Crystal record: V3Zn (Pmm2)

V3Zn was derived from Ti3Zn (Pmm2; itself made from Ti by substitution) by replacing Ti by Hf, then replacing Hf by V.

Structure relaxed by PBEsol in the program VASP. Relaxed separately: the machine-learned potential SevenNet-l3i5.

Computing times, on virtual CPUs of a shared server
Method | k-points | One run
PBEsol (VASP) | 12×7×7 | 67 s on 1 CPU
SevenNet-l3i5 | n/a | under 1 s on 1 CPU
One run is the wall time to compute the 4-atom cell from scratch, at fixed geometry with those k-points, plus any analysis of its bands, orbitals and charges, which differs between methods.

A machine-learned potential finds that this structure, once disturbed, distorts and gains at least 79 meV per atom. The density of states is a broadened average over interpolated bands, and can be 20% or more from the value at the Fermi level itself. The Fermi velocity is from interpolated bands, which at times puts it 10 to 20% too low.

data_V3Zn
_symmetry_space_group_name_H-M 'Pmm2'
_symmetry_Int_Tables_number 25
_cell_length_a 2.378
_cell_length_b 4.451
_cell_length_c 4.972
_cell_angle_alpha 90
_cell_angle_beta 90
_cell_angle_gamma 90
loop_
_atom_site_label
_atom_site_fract_x
_atom_site_fract_y
_atom_site_fract_z
V1 0.5 0.5 0.6365
V2 0 0.5 0.1435
V3 0.5 0 0.3626
Zn1 0 0 0.8575

At 0 K, PBEsol finds it unstable, with imaginary vibration at the zone centre (down to 143i cm⁻¹). In PBEsol it is unstable against its elements.

Property | PBEsol | SevenNet-l3i5
Formation energy (eV/atom) | 0.110 | 0.082
Volume per atom (Å³) | 13.16 | 14.02
Density of states at E_F (states/eV per atom) | 1.20 | n/a
Highest phonon at Γ (cm⁻¹) | 279 | 253
Mean Fermi velocity (10⁵ m/s) | 2.4 | n/a

It has no band gap in PBEsol, and the states at the Fermi level are mainly V d. With 16×10×9 k-points in place of 12×7×7, PBEsol gives a mean Fermi velocity of 2.6 × 10⁵ m/s.